Computed properties of ZrNb2PdSi4 (Pm)

ZrNb2PdSi4 was modelled from ZrTi2IrSi4 (Pm; itself made from TiSi by substitution) by replacing Ti by Nb, then replacing Ir by Pd.

The geometry is from PBEsol (VASP, 450 eV cutoff) under symmetry constraints. Values from the machine-learned potential PET-OMAD-S follow a separate relaxation.

Computing times, on virtual CPUs of a shared server
Method | k-points | One run
PBEsol (VASP) | 8×10×6 | 3.1 min on 2 CPUs
MS2 (VASP) | 8×10×6 | 6.6 min on 4 CPUs
PET-OMAD-S | n/a | under 1 s on 1 CPU
One run is the wall time to compute the 8-atom cell from scratch, at fixed geometry with those k-points, plus any analysis of its bands, orbitals and charges, which differs between methods.

The density of states is a broadened average over interpolated bands, and can be 20% or more from the value at the Fermi level itself.

The crystal is monoclinic (Pm). Its primitive cell in extended XYZ format, in Å:
8
Lattice="-0.3485 0 -5.1426 0 3.735 0 6.4453 0 0.1323" pbc="T T T"
Si 2.964 1.868 -4.246
Si 2.834 0 -0.617
Si 6.053 0 -1.817
Si 0.23 1.868 -3.418
Nb 4.262 1.868 -1.8
Nb 1.051 1.868 -0.804
Zr 4.906 0 -4.395
Pd 2.088 0 -2.944

At 0 K, PET-OMAD-S finds no imaginary vibration in a supercell of 64 atoms.

Property | Method and value
Formation energy (eV/atom) | PBEsol gives −0.594, PET-OMAD-S gives −0.625
Volume per atom (Å³) | PBEsol gives 15.45, PET-OMAD-S gives 15.47
Bulk modulus (GPa) | PET-OMAD-S gives 161
Density of states at E_F (states/eV per atom) | PBEsol gives 0.45

It has no band gap in PBEsol. Local-orbital optB88-vdW in the program CP2K has no result, as it relaxes the crystal to another structure.